Cubic Sm2Mn2O7 from first principles

The starting structure is Materials Project mp-756215.

VASP relaxed the atoms and the lattice in PBE+U, with PBE PAW potentials (O, Mn_pv, Sm_3), a 520 eV cutoff, Gaussian smearing of 0.05 eV, U = 3.9 eV on Mn d and 4×4×4 k-points along the computed cell's own vectors. r2SCAN was run once at that geometry, with no U, from the same starting spins. The spins are collinear and spin–orbit coupling is left out, so no moment has an orbital part. An atom's moment is the part within a sphere round it, so the atoms' moments needn't add up to the cell's. In a test, such moments on V to Ni lay typically 0.2 to 0.4 μB from measured ordered moments. In a test, a search of spin orders like the one below ended with antiparallel spins for three in four known antiferromagnets, and with parallel ones for seven in eight ferromagnets.

Computing times, on virtual CPUs of a shared server
Method | k-points | Work | Runs | Total CPU time
PBE+U (VASP) | 4×4×4 | 1 cell of 22 atoms, relaxed | 3 | 47 min
r2SCAN (VASP) | 4×4×4 | 1 cell of 22 atoms, fixed geometry | 1 | 23 min
A total includes any relaxation, mostly from another method's geometry, and further runs for band edges, spin states, other properties or references, whose cells and meshes can differ.

The 4f electrons of Sm are frozen in the core, as in Sm³⁺, so no computed moment includes theirs. By Hund's rules the free ion has 0.71 μB, from spin and orbit together, and a crystal's field can lower that. The PBE+U formation energy is against the pure elements, each relaxed by the same method but with no U on Mn. It includes the fitted corrections of Wang et al. (2021) that the Materials Project uses: −0.687 eV for each O and −1.668 eV for each Mn. In a test on known compounds, such values lay typically 0.05 eV per atom from measured enthalpies, and over 0.18 in one case of ten. It doesn't show whether the crystal is stable against other compounds.

The crystal is cubic, Fd-3m (No. 227, origin choice 1), with a = 10.184 Å. These and the sites are of the conventional cell, and the computed one has 22 atoms.

Element | Site | Position | Spin moment in PBE+U, without the 4f electrons of Sm (μB) | Spin moment in r2SCAN, without the 4f electrons of Sm (μB)
O | 48f | 0, 0, 0.2023 | −0.10 | −0.02
O | 8b | 0, 0, 1/2 | −0.01 | 0.00
Mn | 16c | 0.1250, 0.1250, 0.1250 | 3.24 | 2.99
Sm | 16d | 0.1250, 0.1250, 0.6250 | 0.02 | 0.02

Property | Method and value
Net spin moment of the 22-atom cell, without the 4f electrons of Sm | PBE+U gives 12.00 μB, r2SCAN gives 12.00 μB
Formation energy | PBE+U gives −2.824 eV/atom
Volume | PBE+U gives 12.00 Å³ per atom

In PBE+U the state given has parallel spins, and a gap at the computed k-points. Its spins started with sizes of 5 μB on Mn. The crystal was first relaxed from a start with parallel spins, and two other patterns of signs were then tried at that geometry. The first state is the one given. The nearest other had antiparallel spins that don't cancel, with a net moment of 6.00 μB for this cell, and lay 18 meV per atom of Mn above it. An order that wasn't tried may lie lower. The relaxation kept the symmetry of the atoms and their starting spins. Any distortions of under 0.02 Å were then averaged out.